Relaxed structures: MgBi2O6

In MgBi2O6, one O atom in 24 (site 1 of 2) was replaced by N, F or S. All runs used one cell of 36 atoms, in which the atoms and the lattice relaxed.

N substituting for O (site 1 of 2) in MgBi2O6 (P42/mnm), 1 in 24, spin-polarized, relaxed in r2SCAN:
{"group": "Imm2", "cell": {"a": 6.871, "b": 19.518, "c": 6.883}, "sites": [["Bi", "4d", 0, 0.0848, 0.4968], ["Bi", "4d", 0, 0.1667, 0.9965], ["Bi", "4d", 0, 0.3337, 0.9999], ["Bi", "4d", 0, 0.4163, 0.4996], ["Mg", "2a", 0, 0, 0.0154], ["Mg", "2b", 0, 0.5, 0.9978], ["Mg", "4d", 0, 0.2505, 0.4997], ["N", "2a", 0, 0, 0.706], ["O", "2a", 0, 0, 0.3033], ["O", "2b", 0, 0.5, 0.3031], ["O", "2b", 0, 0.5, 0.6948], ["O", "4d", 0, 0.1675, 0.3055], ["O", "4d", 0, 0.1688, 0.6914], ["O", "4d", 0, 0.3329, 0.3071], ["O", "4d", 0, 0.3331, 0.6926], ["O", "8e", 0.192, 0.4172, 0.0001], ["O", "8e", 0.1927, 0.083, 0], ["O", "8e", 0.1961, 0.2502, 0.0002]]}

N substituting for O (site 1 of 2) in MgBi2O6 (P42/mnm), 1 in 24, spin-polarized, relaxed in PBEsol:
{"group": "Imm2", "cell": {"a": 6.884, "b": 19.602, "c": 6.891}, "sites": [["Bi", "4d", 0, 0.0846, 0.4988], ["Bi", "4d", 0, 0.1668, 0.9972], ["Bi", "4d", 0, 0.3337, 0.9998], ["Bi", "4d", 0, 0.4164, 0.4992], ["Mg", "2a", 0, 0, 0.016], ["Mg", "2b", 0, 0.5, 0.9976], ["Mg", "4d", 0, 0.2504, 0.4995], ["N", "2a", 0, 0, 0.7076], ["O", "2a", 0, 0, 0.3039], ["O", "2b", 0, 0.5, 0.3022], ["O", "2b", 0, 0.5, 0.6951], ["O", "4d", 0, 0.1675, 0.3068], ["O", "4d", 0, 0.1692, 0.6912], ["O", "4d", 0, 0.3326, 0.3077], ["O", "4d", 0, 0.3328, 0.6917], ["O", "8e", 0.1913, 0.4175, 0.9994], ["O", "8e", 0.1919, 0.0827, 0.9987], ["O", "8e", 0.1966, 0.2502, 0.0005]]}

N substituting for O (site 1 of 2) in MgBi2O6 (P42/mnm), 1 in 24, spin-polarized, relaxed in r2SCAN+D3(BJ)-ATM:
{"group": "Imm2", "cell": {"a": 6.851, "b": 19.487, "c": 6.864}, "sites": [["Bi", "4d", 0, 0.0848, 0.4969], ["Bi", "4d", 0, 0.1668, 0.9967], ["Bi", "4d", 0, 0.3337, 0.9998], ["Bi", "4d", 0, 0.4163, 0.4996], ["Mg", "2a", 0, 0, 0.0153], ["Mg", "2b", 0, 0.5, 0.9978], ["Mg", "4d", 0, 0.2505, 0.4997], ["N", "2a", 0, 0, 0.7062], ["O", "2a", 0, 0, 0.3031], ["O", "2b", 0, 0.5, 0.3027], ["O", "2b", 0, 0.5, 0.6952], ["O", "4d", 0, 0.1676, 0.3056], ["O", "4d", 0, 0.1688, 0.6914], ["O", "4d", 0, 0.3328, 0.3071], ["O", "4d", 0, 0.333, 0.6926], ["O", "8e", 0.1919, 0.4173, 0.9997], ["O", "8e", 0.1927, 0.0829, 0.0003], ["O", "8e", 0.1965, 0.2502, 0.0002]]}

F substituting for O (site 1 of 2) in MgBi2O6 (P42/mnm), 1 in 24, relaxed in r2SCAN:
{"group": "Imm2", "cell": {"a": 6.838, "b": 19.724, "c": 6.884}, "sites": [["Bi", "4d", 0, 0.0887, 0.4861], ["Bi", "4d", 0, 0.167, 0.9947], ["Bi", "4d", 0, 0.3329, 0.001], ["Bi", "4d", 0, 0.4171, 0.5011], ["F", "2a", 0, 0, 0.7095], ["Mg", "2a", 0, 0, 0.0109], ["Mg", "2b", 0, 0.5, 0.0007], ["Mg", "4d", 0, 0.2522, 0.4992], ["O", "2a", 0, 0, 0.3154], ["O", "2b", 0, 0.5, 0.3046], ["O", "2b", 0, 0.5, 0.6977], ["O", "4d", 0, 0.168, 0.689], ["O", "4d", 0, 0.1711, 0.3006], ["O", "4d", 0, 0.334, 0.6938], ["O", "4d", 0, 0.334, 0.3079], ["O", "8e", 0.1907, 0.0826, 0.004], ["O", "8e", 0.194, 0.4174, 0.0028], ["O", "8e", 0.197, 0.2499, 0.9968]]}

F substituting for O (site 1 of 2) in MgBi2O6 (P42/mnm), 1 in 24, relaxed in PBEsol:
{"group": "Imm2", "cell": {"a": 6.846, "b": 19.794, "c": 6.893}, "sites": [["Bi", "4d", 0, 0.0887, 0.4859], ["Bi", "4d", 0, 0.1671, 0.9947], ["Bi", "4d", 0, 0.3328, 0.001], ["Bi", "4d", 0, 0.4171, 0.5011], ["F", "2a", 0, 0, 0.7087], ["Mg", "2a", 0, 0, 0.0107], ["Mg", "2b", 0, 0.5, 0.0004], ["Mg", "4d", 0, 0.2522, 0.4995], ["O", "2a", 0, 0, 0.3149], ["O", "2b", 0, 0.5, 0.304], ["O", "2b", 0, 0.5, 0.698], ["O", "4d", 0, 0.1683, 0.6884], ["O", "4d", 0, 0.1714, 0.3014], ["O", "4d", 0, 0.3337, 0.3086], ["O", "4d", 0, 0.3337, 0.6931], ["O", "8e", 0.1899, 0.0824, 0.0045], ["O", "8e", 0.1932, 0.4176, 0.0028], ["O", "8e", 0.1974, 0.2499, 0.9967]]}

F substituting for O (site 1 of 2) in MgBi2O6 (P42/mnm), 1 in 24, relaxed in r2SCAN+D3(BJ)-ATM:
{"group": "Imm2", "cell": {"a": 6.82, "b": 19.692, "c": 6.865}, "sites": [["Bi", "4d", 0, 0.0887, 0.486], ["Bi", "4d", 0, 0.1671, 0.9945], ["Bi", "4d", 0, 0.3329, 0.0012], ["Bi", "4d", 0, 0.4171, 0.5011], ["F", "2a", 0, 0, 0.7096], ["Mg", "2a", 0, 0, 0.0107], ["Mg", "2b", 0, 0.5, 0.0007], ["Mg", "4d", 0, 0.2522, 0.4993], ["O", "2a", 0, 0, 0.3148], ["O", "2b", 0, 0.5, 0.3042], ["O", "2b", 0, 0.5, 0.6981], ["O", "4d", 0, 0.1681, 0.6889], ["O", "4d", 0, 0.1712, 0.3005], ["O", "4d", 0, 0.3339, 0.3081], ["O", "4d", 0, 0.334, 0.6939], ["O", "8e", 0.1906, 0.0825, 0.0036], ["O", "8e", 0.194, 0.4175, 0.0034], ["O", "8e", 0.1974, 0.2499, 0.9968]]}

S substituting for O (site 1 of 2) in MgBi2O6 (P42/mnm), 1 in 24, relaxed in r2SCAN:
36
Lattice="-4.9085 4.8495 0 4.967 4.9072 0 -0.0292 -4.8784 -9.823" pbc="T T T"
O 0.925 -0.947 -8.177
O 3.965 0.973 -8.165
Bi 2.459 2.468 -8.17
O 0.845 3.863 -8.169
O -0.819 1.037 -8.137
Bi -2.411 2.486 -8.067
O -1.56 -1.442 -6.573
Bi 0.022 0.018 -6.548
O -3.385 1.469 -6.469
O 1.581 1.484 -6.533
O -1.523 3.443 -6.474
Bi 0.045 4.927 -6.533
Mg 2.489 2.47 -4.958
O 0.929 -0.967 -4.91
O -0.931 0.994 -4.918
Mg -2.449 2.441 -4.868
O 0.958 3.911 -4.915
O -0.902 5.872 -4.908
O 1.552 1.498 -3.356
O 3.415 3.472 -3.352
Bi 0.016 0.048 -3.292
O -1.53 3.437 -3.252
Bi 0.051 4.897 -3.278
O 1.611 6.362 -3.293
Bi 2.527 2.514 -1.759
O -0.972 0.944 -1.661
Bi -2.478 2.439 -1.655
O -4.093 3.834 -1.657
O -0.79 5.915 -1.688
O 0.955 3.931 -1.649
O -1.472 3.357 -0.001
O 3.304 3.433 -0.001
Mg 4.6 4.802 -0.001
Mg 0.04 4.906 -0.001
S -3.188 5.825 -0.001
O 1.583 6.361 -0.001

S substituting for O (site 1 of 2) in MgBi2O6 (P42/mnm), 1 in 24, relaxed in PBEsol:
36
Lattice="-4.9189 4.8616 0 4.9641 4.9058 0 -0.0226 -4.8837 -9.8615" pbc="T T T"
O 0.917 -0.954 -8.217
O -0.819 1.032 -8.177
O 3.992 0.992 -8.203
Bi 2.459 2.471 -8.202
O 0.858 3.9 -8.219
Bi -2.434 2.475 -8.105
O -1.567 -1.441 -6.589
Bi 0.021 0.016 -6.574
O 1.585 1.487 -6.556
Bi 0.032 4.931 -6.555
O -3.393 1.479 -6.478
O -1.534 3.444 -6.508
Mg 2.489 2.473 -4.975
O 0.929 -0.974 -4.93
O -0.941 0.995 -4.94
Mg -2.452 2.451 -4.889
O 0.952 3.909 -4.934
O -0.918 5.879 -4.924
O 1.548 1.501 -3.386
O 3.408 3.466 -3.356
Bi 0.009 0.048 -3.309
O -1.544 3.442 -3.275
Bi 0.043 4.9 -3.29
O 1.607 6.37 -3.308
Bi 2.507 2.497 -1.759
O -0.949 0.97 -1.661
Bi -2.482 2.449 -1.662
O -0.796 5.916 -1.687
O -4.083 3.877 -1.645
O 0.939 3.93 -1.647
O -1.47 3.369 -0.001
O 3.287 3.43 -0.001
Mg 4.573 4.821 -0.001
Mg 0.035 4.912 -0.001
S -3.155 5.755 -0.001
O 1.578 6.362 -0.001

S substituting for O (site 1 of 2) in MgBi2O6 (P42/mnm), 1 in 24, relaxed in r2SCAN+D3(BJ)-ATM:
36
Lattice="-4.8947 4.8332 0 4.9537 4.8913 0 -0.0295 -4.8622 -9.8054" pbc="T T T"
O 0.918 -0.948 -8.164
O 3.958 0.973 -8.152
Bi 2.452 2.46 -8.157
O 0.836 3.844 -8.156
O -0.811 1.039 -8.124
Bi -2.404 2.478 -8.054
O -1.56 -1.433 -6.561
Bi 0.022 0.018 -6.535
O -3.372 1.461 -6.457
O 1.582 1.474 -6.519
O -1.523 3.437 -6.46
Bi 0.045 4.91 -6.521
O 0.924 -0.97 -4.901
O -0.927 0.996 -4.909
Mg -2.442 2.434 -4.859
Mg 2.482 2.463 -4.949
O 0.954 3.892 -4.907
O -0.898 5.859 -4.899
O 1.552 1.49 -3.351
Bi 0.015 0.048 -3.287
O 3.401 3.466 -3.348
Bi 0.051 4.88 -3.273
O 1.612 6.336 -3.289
O -1.53 3.43 -3.247
Bi 2.52 2.507 -1.754
O -0.966 0.944 -1.656
Bi -2.472 2.43 -1.651
O -4.088 3.815 -1.652
O -0.781 5.901 -1.684
O 0.948 3.915 -1.644
O -1.466 3.347 -0.001
O 3.291 3.428 -0.001
Mg 4.591 4.788 -0.001
Mg 0.039 4.889 -0.001
S -3.173 5.8 -0.001
O 1.579 6.335 -0.001
